Relaxed structures: SnGe

In SnGe, one Sn atom in 18 was replaced by Mn or Pb. All runs used one cell of 36 atoms, in which the atoms and the lattice relaxed.

SnGe (P3m1), relaxed in r2SCAN:
{"group": "P3m1", "cell": {"a": 4.329, "c": 7.113}, "sites": [["Ge", "1b", "1/3", "2/3", 0.8751], ["Ge", "1c", "2/3", "1/3", 0.3752], ["Sn", "1b", "1/3", "2/3", 0.5008], ["Sn", "1c", "2/3", "1/3", 0.0009]]}

SnGe (P3m1), relaxed in PBE:
{"group": "P3m1", "cell": {"a": 4.39, "c": 7.2}, "sites": [["Ge", "1b", "1/3", "2/3", 0.8753], ["Ge", "1c", "2/3", "1/3", 0.3755], ["Sn", "1b", "1/3", "2/3", 0.5006], ["Sn", "1c", "2/3", "1/3", 0.0007]]}

Mn substituting for Sn in SnGe (P3m1), 1 in 18, spin-polarized, relaxed in r2SCAN:
{"group": "R3m", "cell": {"a": 12.889, "c": 21.322}, "sites": [["Ge", "3a", 0, 0, 0.319], ["Ge", "3a", 0, 0, 0.6595], ["Ge", "3a", 0, 0, 0.9861], ["Ge", "9b", 0.1052, 0.2104, 0.8188], ["Ge", "9b", 0.1106, 0.5553, 0.1521], ["Ge", "9b", 0.1108, 0.5554, 0.8196], ["Ge", "18c", 0.0005, 0.3348, 0.3195], ["Mn", "3a", 0, 0, 0.7769], ["Sn", "3a", 0, 0, 0.1108], ["Sn", "3a", 0, 0, 0.4435], ["Sn", "9b", 0.1089, 0.2178, 0.6104], ["Sn", "9b", 0.1104, 0.5552, 0.9443], ["Sn", "9b", 0.1104, 0.5552, 0.6098], ["Sn", "18c", 0.0014, 0.3311, 0.7777]]}

Mn substituting for Sn in SnGe (P3m1), 1 in 18, spin-polarized, relaxed in PBE:
{"group": "R3m", "cell": {"a": 13.075, "c": 21.596}, "sites": [["Ge", "3a", 0, 0, 0.3192], ["Ge", "3a", 0, 0, 0.6524], ["Ge", "3a", 0, 0, 0.9953], ["Ge", "9b", 0.1034, 0.2068, 0.1509], ["Ge", "9b", 0.111, 0.5555, 0.4859], ["Ge", "9b", 0.1111, 0.5555, 0.153], ["Ge", "18c", 0.0001, 0.3345, 0.6527], ["Mn", "3a", 0, 0, 0.1106], ["Sn", "3a", 0, 0, 0.4439], ["Sn", "3a", 0, 0, 0.7768], ["Sn", "9b", 0.1087, 0.2174, 0.9444], ["Sn", "9b", 0.1103, 0.5552, 0.2777], ["Sn", "9b", 0.111, 0.5555, 0.9425], ["Sn", "18c", 0.0013, 0.331, 0.111]]}

Pb substituting for Sn in SnGe (P3m1), 1 in 18, relaxed in r2SCAN:
{"group": "R3m", "cell": {"a": 13.013, "c": 21.376}, "sites": [["Ge", "3a", 0, 0, 0.3192], ["Ge", "3a", 0, 0, 0.6527], ["Ge", "3a", 0, 0, 0.983], ["Ge", "9b", 0.1068, 0.5534, 0.8205], ["Ge", "9b", 0.1107, 0.5553, 0.4857], ["Ge", "9b", 0.1111, 0.5555, 0.1527], ["Ge", "18c", 0.0004, 0.3335, 0.6529], ["Pb", "3a", 0, 0, 0.1104], ["Sn", "3a", 0, 0, 0.4441], ["Sn", "3a", 0, 0, 0.7776], ["Sn", "9b", 0.1102, 0.5551, 0.6103], ["Sn", "9b", 0.1104, 0.5552, 0.9449], ["Sn", "9b", 0.1111, 0.2222, 0.6108], ["Sn", "18c", 0.0002, 0.3338, 0.1108]]}

Pb substituting for Sn in SnGe (P3m1), 1 in 18, relaxed in PBE:
{"group": "R3m", "cell": {"a": 13.194, "c": 21.641}, "sites": [["Ge", "3a", 0, 0, 0.3191], ["Ge", "3a", 0, 0, 0.6527], ["Ge", "3a", 0, 0, 0.9827], ["Ge", "9b", 0.1067, 0.5533, 0.8205], ["Ge", "9b", 0.1106, 0.5553, 0.4856], ["Ge", "9b", 0.1111, 0.2222, 0.486], ["Ge", "18c", 0.0004, 0.3335, 0.6528], ["Pb", "3a", 0, 0, 0.1104], ["Sn", "3a", 0, 0, 0.4442], ["Sn", "3a", 0, 0, 0.7777], ["Sn", "9b", 0.1102, 0.5551, 0.6103], ["Sn", "9b", 0.1103, 0.5551, 0.945], ["Sn", "9b", 0.1111, 0.2221, 0.6109], ["Sn", "18c", 0.0002, 0.3339, 0.1109]]}
